Computed properties of Al5InP2As3Sb (Cm)

This crystal was modelled from Ga6P2As3Sb (Cm; itself made from GaAs by substitution) by replacing Ga by In, then replacing 83.3% of the In by Al in an ordered pattern.

How was it computed?
We optimised the atoms and lattice with plane-wave r2SCAN in VASP, keeping the symmetry. We then ran the hybrid B3LYP (VASP) on the result. For comparison we relaxed it with PBEsol (VASP).

Computing times, on virtual CPUs of a shared server
Method | k-points | One run
r2SCAN (VASP) | 6×3×6 | 4.4 min on 2 CPUs
PBEsol (VASP) | 6×3×6 | 3.6 min on 1 CPU
B3LYP (VASP) | 3×2×3 | 3.6 min on 4 CPUs
One run is the wall time to compute the 12-atom cell from scratch, at fixed geometry with those k-points, plus any analysis of its bands, orbitals and charges, which differs between methods.

The formation energy's elemental references include orthorhombic P.

Where are the atoms?
The crystal is monoclinic (Cm). Its primitive cell in extended XYZ format, in Å:
12
Lattice="0 4.0695 0 -1.8636 0 7.9382 8.865 -2.0348 0.003" pbc="T T T"
P 1.473 2.035 0.301
P 2.73 0 6.886
Al -1.702 0 7.915
Al 1.458 2.035 6.734
Al 4.556 0 5.355
Al 7.735 2.035 3.996
Al 2.363 2.035 2.529
In 5.646 0 1.253
As 3.692 0 3.011
As 7.2 2.035 1.623
As 5.953 2.035 5.702
Sb 0.439 2.035 4.327

What does the calculation predict?
Band gap (eV): r2SCAN gives 1.14, B3LYP gives 2.15, PBEsol gives 0.74
Formation energy (eV/atom): r2SCAN gives −0.520, PBEsol gives −0.346
Volume per atom (Å³): r2SCAN gives 23.87, PBEsol gives 23.80
Harmonic-mean electron mass (m_e): r2SCAN gives 0.331, PBEsol gives 0.325

In r2SCAN the gap is indirect; the valence edge is mainly Sb p and As p. The tight-binding model GFN1-xTB has no result, as it failed a test of convergence.

What is known of its stability?
At 0 K, the machine-learned potential PET-MAD-S 1.6 finds no imaginary vibration in a supercell of 24 atoms. Its r2SCAN energy of mixing from In6P2As3Sb and Al6P2As3Sb in the Cm structure is +16 meV/atom.